Magnetic moments of Na2MnSiO4 (Pmn21)

The starting structure is that of Li2CdGeO4 (Pmn21), with Cd replaced by Mn, Ge replaced by Si, and Li replaced by Na.

VASP relaxed the atoms and the lattice in PBE+U, with PBE PAW potentials (O, Na_pv, Si, Mn_pv), a 520 eV cutoff, Gaussian smearing of 0.05 eV, U = 3.9 eV on Mn d and 4×4×4 k-points along the computed cell's own vectors. r2SCAN was run once at that geometry, with no U, from the same starting spins. The spins are collinear and spin–orbit coupling is left out, so no moment has an orbital part. An atom's moment is the part within a sphere round it, so the atoms' moments needn't add up to the cell's. In a test, such moments on V to Ni lay typically 0.2 to 0.4 μB from measured ordered moments. In a test, a search of spin orders like the one below ended with antiparallel spins for three in four known antiferromagnets, and with parallel ones for seven in eight ferromagnets.

Computing times, on virtual CPUs of a shared server
Method | k-points | Work | Runs | Total CPU time
PBE+U (VASP) | 4×4×4 | 1 cell of 16 atoms, relaxed | 3 | 22 min
r2SCAN (VASP) | 4×4×4 | 1 cell of 16 atoms, fixed geometry | 1 | 17 min
A total includes any relaxation, mostly from another method's geometry, and further runs for band edges, spin states, other properties or references, whose cells and meshes can differ.

The PBE+U formation energy is against the pure elements, each relaxed by the same method but with no U on Mn. It includes the fitted corrections of Wang et al. (2021) that the Materials Project uses: −0.687 eV for each O and −1.668 eV for each Mn. In a test on known compounds, such values lay typically 0.05 eV per atom from measured enthalpies, and over 0.18 in one case of ten. It doesn't show whether the crystal is stable against other compounds.

The crystal is orthorhombic (Pmn21). Its 16-atom cell in JSON:
{"lattice_angstrom": [[6.4424, 0.0, 0.0], [0.0, 6.1611, 0.0], [0.0, 0.0, 5.4486]], "species": ["O", "O", "O", "O", "O", "O", "O", "O", "Na", "Na", "Na", "Na", "Si", "Si", "Mn", "Mn"], "fractional": [[0.0, 0.9202, 0.6096], [0.0, 0.1427, 0.1806], [0.5, 0.0798, 0.1096], [0.5, 0.8573, 0.6806], [0.7134, 0.7001, 0.0648], [0.7866, 0.2999, 0.5648], [0.2134, 0.2999, 0.5648], [0.2866, 0.7001, 0.0648], [0.7462, 0.3316, 0.992], [0.2462, 0.6684, 0.492], [0.2538, 0.3316, 0.992], [0.7538, 0.6684, 0.492], [0.0, 0.1642, 0.4822], [0.5, 0.8358, 0.9822], [0.5, 0.1412, 0.4859], [0.0, 0.8588, 0.9859]]}

Spin moments in μB, in the same order of atoms:
PBE+U: 0.03 0.03 0.03 0.03 0.02 0.02 0.02 0.02 0.00 0.00 0.00 0.00 0.01 0.01 4.59 4.59
r2SCAN: 0.04 0.05 0.04 0.05 0.04 0.04 0.04 0.04 0.00 0.00 0.00 0.00 0.01 0.01 4.49 4.49

Property | Method and value
Net spin moment of the 16-atom cell | PBE+U gives 10.00 μB, r2SCAN gives 10.00 μB
Formation energy | PBE+U gives −2.515 eV/atom
Volume | PBE+U gives 13.52 Å³ per atom

In PBE+U the state given has parallel spins, and a gap at the computed k-points. Its spins started with sizes of 5 μB on Mn. The crystal was first relaxed from a start with parallel spins, and one other pattern of signs was then tried at that geometry. The first state is the one given. The other had antiparallel spins that cancel, and lay within 1 meV per atom of Mn of it, above or below. So small a difference leaves the true order open. The relaxation kept the symmetry of the atoms and their starting spins. Any distortions of under 0.02 Å were then averaged out.